Relaxed structures: SnAsSe3

A uniaxial stress strained a sheet of SnAsSe3 in its plane, at right angles to a shortest lattice vector. Positive strain is tensile. The atoms and the rest of the lattice relaxed, so that the only stress is the imposed one.

A sheet of SnAsSe3, relaxed in PBEsol (GPAW):
10
Lattice="0 6.8462 0 -5.929 -3.4231 0 0 0 16.6681" pbc="T T F"
Se -5.619 -1.618 6.572
Se -1.718 -0.634 6.572
Se -4.521 2.252 6.572
As -3.953 0 7.103
Sn -1.976 3.423 7.843
Sn 0 0 8.825
As -3.953 0 9.565
Se -2.286 1.618 10.096
Se -0.258 4.057 10.096
Se -3.384 4.594 10.096

A sheet of SnAsSe3, +1.2% uniaxial strain in its plane, at right angles to a shortest lattice vector, relaxed in PBEsol (GPAW):
10
Lattice="-0.0018 6.7877 0 -5.9993 -3.3923 0 0 0 16.6681" pbc="T T F"
Se -5.667 -1.587 6.557
Se -1.755 -0.618 6.583
Se -4.578 2.269 6.584
As -3.994 0.012 7.104
Sn -1.999 3.386 7.845
Sn -0.002 0.008 8.823
As -4.006 -0.01 9.564
Se -2.334 1.589 10.111
Se -0.246 4.012 10.085
Se -3.424 4.52 10.084

A sheet of SnAsSe3, +2.4% uniaxial strain in its plane, at right angles to a shortest lattice vector, relaxed in PBEsol (GPAW):
10
Lattice="-0.0062 6.7298 0 -6.0682 -3.3594 0 0 0 16.6681" pbc="T T F"
Se -5.714 -1.553 6.54
Se -1.795 -0.602 6.592
Se -4.632 2.289 6.595
As -4.036 0.027 7.105
Sn -2.023 3.35 7.848
Sn -0.004 0.017 8.82
As -4.059 -0.019 9.563
Se -2.381 1.56 10.128
Se -0.232 3.969 10.076
Se -3.47 4.448 10.073

A sheet of SnAsSe3, +4.8% uniaxial strain in its plane, at right angles to a shortest lattice vector, relaxed in PBEsol (GPAW):
10
Lattice="-0.0111 6.6184 0 -6.2073 -3.2967 0 0 0 16.6681" pbc="T T F"
Se -5.801 -1.483 6.496
Se -1.879 -0.586 6.609
Se -4.73 2.332 6.611
As -4.117 0.056 7.106
Sn -2.073 3.278 7.86
Sn -0.004 0.035 8.808
As -4.167 -0.039 9.562
Se -0.198 3.899 10.059
Se -3.565 4.303 10.057
Se -2.483 1.5 10.172

A sheet of SnAsSe3, +4.8% uniaxial strain in its plane, at right angles to a shortest lattice vector, other dimensions held, relaxed in PBEsol (GPAW):
10
Lattice="0 6.8462 0 -6.2136 -3.4231 0 0 0 16.6681" pbc="T T F"
Se -5.806 -1.563 6.556
Se -1.885 -0.608 6.613
Se -4.714 2.299 6.619
As -4.128 0.023 7.111
Sn -2.072 3.409 7.886
Sn 0 0.014 8.782
As -4.157 -0.023 9.557
Se -3.571 4.548 10.049
Se -2.479 1.563 10.112
Se -0.186 4.031 10.055
